Relaxed structures: Bi4Ge3O12

A uniaxial stress strained Bi4Ge3O12 along [110]. Positive strain is tensile. The atoms and the rest of the lattice relaxed, so that the only stress is the imposed one.

Bi4Ge3O12 (I4/mmm), +1.5% uniaxial strain along [110], relaxed in r2SCAN+D3(BJ) (VASP):
{"group": "Fmmm", "cell": {"a": 5.24, "b": 5.31, "c": 32.469}, "sites": [["Bi", "8i", 0, 0, 0.29], ["Bi", "8i", 0, 0, 0.4354], ["Ge", "4a", 0, 0, 0], ["Ge", "8i", 0, 0, 0.1271], ["O", "8e", 0.25, 0.25, 0], ["O", "8f", 0.25, 0.25, 0.25], ["O", "8i", 0, 0, 0.058], ["O", "8i", 0, 0, 0.1808], ["O", "16j", 0.25, 0.25, 0.1135]]}

Bi4Ge3O12 (I4/mmm), +1.5% uniaxial strain along [110], relaxed in rev-vdW-DF2 (VASP):
{"group": "Fmmm", "cell": {"a": 5.277, "b": 5.351, "c": 32.84}, "sites": [["Bi", "8i", 0, 0, 0.29], ["Bi", "8i", 0, 0, 0.4358], ["Ge", "4a", 0, 0, 0], ["Ge", "8i", 0, 0, 0.1274], ["O", "8e", 0.25, 0.25, 0], ["O", "8f", 0.25, 0.25, 0.25], ["O", "8i", 0, 0, 0.0577], ["O", "8i", 0, 0, 0.181], ["O", "16j", 0.25, 0.25, 0.1132]]}

Bi4Ge3O12 (I4/mmm), +3% uniaxial strain along [110], relaxed in r2SCAN+D3(BJ) (VASP):
{"group": "Fmmm", "cell": {"a": 5.249, "b": 5.388, "c": 32.096}, "sites": [["Bi", "8i", 0, 0, 0.2902], ["Bi", "8i", 0, 0, 0.4353], ["Ge", "4a", 0, 0, 0], ["Ge", "8i", 0, 0, 0.1262], ["O", "8e", 0.25, 0.25, 0], ["O", "8f", 0.25, 0.25, 0.25], ["O", "8i", 0, 0, 0.0584], ["O", "8i", 0, 0, 0.1805], ["O", "16j", 0.25, 0.25, 0.1132]]}

Bi4Ge3O12 (I4/mmm), +3% uniaxial strain along [110], relaxed in rev-vdW-DF2 (VASP):
{"group": "Fmmm", "cell": {"a": 5.285, "b": 5.43, "c": 32.472}, "sites": [["Bi", "8i", 0, 0, 0.2901], ["Bi", "8i", 0, 0, 0.4357], ["Ge", "4a", 0, 0, 0], ["Ge", "8i", 0, 0, 0.1266], ["O", "8e", 0.25, 0.25, 0], ["O", "8f", 0.25, 0.25, 0.25], ["O", "8i", 0, 0, 0.0581], ["O", "8i", 0, 0, 0.1808], ["O", "16j", 0.25, 0.25, 0.1129]]}

Bi4Ge3O12 (I4/mmm), +4.5% uniaxial strain along [110], relaxed in r2SCAN+D3(BJ) (VASP):
{"group": "Fmmm", "cell": {"a": 5.258, "b": 5.467, "c": 31.749}, "sites": [["Bi", "8i", 0, 0, 0.2902], ["Bi", "8i", 0, 0, 0.4351], ["Ge", "4a", 0, 0, 0], ["Ge", "8i", 0, 0, 0.1255], ["O", "8e", 0.25, 0.25, 0], ["O", "8f", 0.25, 0.25, 0.25], ["O", "8i", 0, 0, 0.0588], ["O", "8i", 0, 0, 0.1804], ["O", "16j", 0.25, 0.25, 0.113]]}

Bi4Ge3O12 (I4/mmm), +4.5% uniaxial strain along [110], relaxed in rev-vdW-DF2 (VASP):
{"group": "Fmmm", "cell": {"a": 5.293, "b": 5.509, "c": 32.125}, "sites": [["Bi", "8i", 0, 0, 0.2901], ["Bi", "8i", 0, 0, 0.4356], ["Ge", "4a", 0, 0, 0], ["Ge", "8i", 0, 0, 0.1259], ["O", "8e", 0.25, 0.25, 0], ["O", "8f", 0.25, 0.25, 0.25], ["O", "8i", 0, 0, 0.0585], ["O", "8i", 0, 0, 0.1806], ["O", "16j", 0.25, 0.25, 0.1127]]}

Bi4Ge3O12 (I4/mmm), +4.5% uniaxial strain along [110], other dimensions held, relaxed in r2SCAN+D3(BJ) (VASP):
{"group": "Fmmm", "cell": {"a": 5.231, "b": 5.467, "c": 32.876}, "sites": [["Bi", "8i", 0, 0, 0.2896], ["Bi", "8i", 0, 0, 0.4359], ["Ge", "4a", 0, 0, 0], ["Ge", "8i", 0, 0, 0.1253], ["O", "8e", 0.25, 0.25, 0], ["O", "8f", 0.25, 0.25, 0.25], ["O", "8i", 0, 0, 0.0574], ["O", "8i", 0, 0, 0.1787], ["O", "16j", 0.25, 0.25, 0.1121]]}

Bi4Ge3O12 (I4/mmm), +4.5% uniaxial strain along [110], other dimensions held, relaxed in rev-vdW-DF2 (VASP):
{"group": "Fmmm", "cell": {"a": 5.272, "b": 5.509, "c": 33.206}, "sites": [["Bi", "8i", 0, 0, 0.2895], ["Bi", "8i", 0, 0, 0.4363], ["Ge", "4a", 0, 0, 0], ["Ge", "8i", 0, 0, 0.1258], ["O", "8e", 0.25, 0.25, 0], ["O", "8f", 0.25, 0.25, 0.25], ["O", "8i", 0, 0, 0.0572], ["O", "8i", 0, 0, 0.1792], ["O", "16j", 0.25, 0.25, 0.1119]]}
